Relaxed structures: HgZn3Te4

Biaxial strain was applied to HgZn3Te4 in the (11-20) plane. Positive strain is tensile. Indices refer to the conventional cell of the ordered crystal (P3m1). The atoms and the rest of the lattice relaxed, so that the only stress is the imposed one.

HgZn3Te4 (P3m1), -1.5% biaxial strain in the (11-20) plane, relaxed in r2SCAN (VASP):
{"group": "Cm", "cell": {"a": 7.485, "b": 4.446, "c": 14.294, "beta": 90.0}, "sites": [["Hg", "2a", 0.4993, 0.5, 0.7546], ["Te", "2a", 0.0053, 0, 0.4337], ["Te", "2a", 0.0059, 0, 0.9491], ["Te", "2a", 0.1602, 0.5, 0.1907], ["Te", "2a", 0.1613, 0.5, 0.6746], ["Zn", "2a", 0.1689, 0.5, 0.4914], ["Zn", "2a", 0.1695, 0.5, 0.0062], ["Zn", "2a", 0.4962, 0.5, 0.2497]]}

HgZn3Te4 (P3m1), -1.5% biaxial strain in the (11-20) plane, relaxed in PBEsol (Quantum ESPRESSO):
{"group": "Cm", "cell": {"a": 7.429, "b": 4.416, "c": 14.184, "beta": 90.0}, "sites": [["Hg", "2a", 0.4979, 0.5, 0.7548], ["Te", "2a", 0.0054, 0, 0.4337], ["Te", "2a", 0.0059, 0, 0.9495], ["Te", "2a", 0.1598, 0.5, 0.6744], ["Te", "2a", 0.1616, 0.5, 0.1911], ["Zn", "2a", 0.1687, 0.5, 0.4907], ["Zn", "2a", 0.1691, 0.5, 0.0065], ["Zn", "2a", 0.4983, 0.5, 0.2493]]}

HgZn3Te4 (P3m1), +1.5% biaxial strain in the (11-20) plane, relaxed in r2SCAN (VASP):
{"group": "Cm", "cell": {"a": 7.713, "b": 4.337, "c": 14.729, "beta": 90.0}, "sites": [["Hg", "2a", 0.4978, 0.5, 0.2444], ["Te", "2a", 0.0037, 0, 0.5675], ["Te", "2a", 0.0037, 0, 0.0522], ["Te", "2a", 0.3273, 0, 0.3261], ["Te", "2a", 0.3309, 0, 0.8104], ["Zn", "2a", 0.0004, 0, 0.7495], ["Zn", "2a", 0.3347, 0, 0.5072], ["Zn", "2a", 0.3348, 0, 0.9927]]}

HgZn3Te4 (P3m1), +1.5% biaxial strain in the (11-20) plane, relaxed in PBEsol (Quantum ESPRESSO):
{"group": "Cm", "cell": {"a": 7.655, "b": 4.301, "c": 14.616, "beta": 90.0}, "sites": [["Hg", "2a", 0, 0, 0.2443], ["Te", "2a", 0.0035, 0, 0.5676], ["Te", "2a", 0.0038, 0, 0.0522], ["Te", "2a", 0.329, 0, 0.3263], ["Te", "2a", 0.3297, 0, 0.8102], ["Zn", "2a", 0.3339, 0, 0.5077], ["Zn", "2a", 0.3343, 0, 0.9924], ["Zn", "2a", 0.4992, 0.5, 0.7495]]}

HgZn3Te4 (P3m1), +1.5% biaxial strain in the (11-20) plane, relaxed in PBE (CP2K):
{"group": "Cm", "cell": {"a": 7.836, "b": 4.404, "c": 14.955, "beta": 90.0}, "sites": [["Hg", "2a", 0.0017, 0, 0.2453], ["Te", "2a", 0.0054, 0, 0.0525], ["Te", "2a", 0.3302, 0, 0.3264], ["Te", "2a", 0.331, 0, 0.8101], ["Te", "2a", 0.4995, 0.5, 0.5671], ["Zn", "2a", 0.3293, 0, 0.5073], ["Zn", "2a", 0.3363, 0, 0.9929], ["Zn", "2a", 0.4999, 0.5, 0.7484]]}

HgZn3Te4 (P3m1), +3% biaxial strain in the (11-20) plane, relaxed in r2SCAN (VASP):
{"group": "Cm", "cell": {"a": 7.827, "b": 4.294, "c": 14.947, "beta": 90.0}, "sites": [["Hg", "2a", 0.4984, 0.5, 0.2443], ["Te", "2a", 0.0061, 0, 0.0528], ["Te", "2a", 0.0062, 0, 0.5679], ["Te", "2a", 0.3241, 0, 0.3264], ["Te", "2a", 0.3283, 0, 0.8107], ["Zn", "2a", 0.3352, 0, 0.5068], ["Zn", "2a", 0.3352, 0, 0.9922], ["Zn", "2a", 0.4999, 0.5, 0.749]]}

HgZn3Te4 (P3m1), +3% biaxial strain in the (11-20) plane, relaxed in PBEsol (Quantum ESPRESSO):
{"group": "Cm", "cell": {"a": 7.768, "b": 4.255, "c": 14.832, "beta": 90.0}, "sites": [["Hg", "2a", 0.0012, 0, 0.2439], ["Te", "2a", 0.0056, 0, 0.5681], ["Te", "2a", 0.0066, 0, 0.0528], ["Te", "2a", 0.3261, 0, 0.3265], ["Te", "2a", 0.3269, 0, 0.8107], ["Zn", "2a", 0.3336, 0, 0.5071], ["Zn", "2a", 0.3347, 0, 0.9919], ["Zn", "2a", 0.4987, 0.5, 0.7491]]}

HgZn3Te4 (P3m1), +3% biaxial strain in the (11-20) plane, relaxed in PBE (CP2K):
{"group": "Cm", "cell": {"a": 7.952, "b": 4.36, "c": 15.176, "beta": 90.0}, "sites": [["Hg", "2a", 0.0047, 0, 0.2448], ["Te", "2a", 0.0029, 0, 0.5675], ["Te", "2a", 0.0045, 0, 0.0527], ["Te", "2a", 0.3289, 0, 0.8104], ["Te", "2a", 0.3291, 0, 0.3266], ["Zn", "2a", 0.0001, 0, 0.7482], ["Zn", "2a", 0.3306, 0, 0.5072], ["Zn", "2a", 0.3324, 0, 0.9926]]}

HgZn3Te4 (P3m1), +3% biaxial strain in the (11-20) plane, other dimensions held, relaxed in r2SCAN (VASP):
{"group": "Cm", "cell": {"a": 7.827, "b": 4.387, "c": 14.947, "beta": 90.0}, "sites": [["Hg", "2a", 0.4986, 0.5, 0.2454], ["Te", "2a", 0.0034, 0, 0.5673], ["Te", "2a", 0.0038, 0, 0.0525], ["Te", "2a", 0.3277, 0, 0.3258], ["Te", "2a", 0.3306, 0, 0.8102], ["Zn", "2a", 0.3344, 0, 0.5071], ["Zn", "2a", 0.335, 0, 0.9925], ["Zn", "2a", 0.4998, 0.5, 0.7491]]}

HgZn3Te4 (P3m1), +3% biaxial strain in the (11-20) plane, other dimensions held, relaxed in PBEsol (Quantum ESPRESSO):
{"group": "Cm", "cell": {"a": 7.768, "b": 4.354, "c": 14.832, "beta": 90.0}, "sites": [["Hg", "2a", 0.0004, 0, 0.2451], ["Te", "2a", 0.0032, 0, 0.5674], ["Te", "2a", 0.0037, 0, 0.0526], ["Te", "2a", 0.3292, 0, 0.3256], ["Te", "2a", 0.3297, 0, 0.8102], ["Zn", "2a", 0.3338, 0, 0.5071], ["Zn", "2a", 0.3344, 0, 0.9925], ["Zn", "2a", 0.499, 0.5, 0.7494]]}

HgZn3Te4 (P3m1), +3% biaxial strain in the (11-20) plane, other dimensions held, relaxed in PBE (CP2K):
{"group": "Cm", "cell": {"a": 7.952, "b": 4.457, "c": 15.176, "beta": 90.0}, "sites": [["Hg", "2a", 0.0009, 0, 0.2459], ["Te", "2a", 0.0027, 0, 0.567], ["Te", "2a", 0.0028, 0, 0.0527], ["Te", "2a", 0.3294, 0, 0.326], ["Te", "2a", 0.3308, 0, 0.81], ["Zn", "2a", 0.3335, 0, 0.5072], ["Zn", "2a", 0.3335, 0, 0.9929], ["Zn", "2a", 0.4998, 0.5, 0.7483]]}
